Relaxed structures: TiAu

One point defect at a time was put into TiAu: Au vacancy; Ti-on-Au antisite; B interstitial. The perfect cell has 32 atoms. Its lattice was held, and the atoms relaxed.

A neutral Au vacancy in TiAu (P4/nmm), 32-atom cell, relaxed in PBE (Quantum ESPRESSO):
{"group": "I4mm", "cell": {"a": 9.467, "c": 12.226}, "sites": [["Au", "2a", 0, 0, 0.4446], ["Au", "4b", 0, 0.5, 0.4456], ["Au", "8c", 0.2477, 0.2477, 0.9446], ["Au", "8d", 0, 0.2445, 0.8064], ["Au", "8d", 0, 0.2518, 0.3059], ["Ti", "2a", 0, 0, 0.197], ["Ti", "2a", 0, 0, 0.6899], ["Ti", "4b", 0, 0.5, 0.191], ["Ti", "8c", 0.2498, 0.2498, 0.1926], ["Ti", "8d", 0, 0.243, 0.0561], ["Ti", "8d", 0, 0.25, 0.557]]}

A neutral Ti-on-Au antisite in TiAu (P4/nmm), 32-atom cell, relaxed in PBE (Quantum ESPRESSO):
{"group": "I4mm", "cell": {"a": 9.467, "c": 12.226}, "sites": [["Au", "2a", 0, 0, 0.4421], ["Au", "4b", 0, 0.5, 0.4415], ["Au", "8c", 0.2477, 0.2477, 0.9461], ["Au", "8d", 0, 0.2438, 0.8074], ["Au", "8d", 0, 0.2487, 0.3032], ["Ti", "2a", 0, 0, 0.186], ["Ti", "2a", 0, 0, 0.6868], ["Ti", "2a", 0, 0, 0.9529], ["Ti", "4b", 0, 0.5, 0.1923], ["Ti", "8c", 0.2463, 0.2463, 0.6939], ["Ti", "8d", 0, 0.2491, 0.5564], ["Ti", "8d", 0, 0.2565, 0.0591]]}

A neutral B interstitial in TiAu (P4/nmm), 32-atom cell, relaxed in PBE (Quantum ESPRESSO):
{"group": "Fmm2", "cell": {"a": 13.389, "b": 13.389, "c": 12.226}, "sites": [["Au", "8c", 0, 0.1228, 0.5701], ["Au", "8c", 0, 0.1237, 0.0701], ["Au", "8d", 0.1276, 0, 0.4314], ["Au", "8d", 0.1285, 0, 0.9302], ["Au", "16e", 0.1177, 0.2498, 0.4285], ["Au", "16e", 0.2458, 0.1331, 0.0654], ["B", "4a", 0, 0, 0.686], ["Ti", "8c", 0, 0.1184, 0.813], ["Ti", "8c", 0, 0.1222, 0.3165], ["Ti", "8d", 0.124, 0, 0.1827], ["Ti", "8d", 0.1548, 0, 0.6797], ["Ti", "16e", 0.1248, 0.2498, 0.6837], ["Ti", "16e", 0.2469, 0.1288, 0.3207]]}
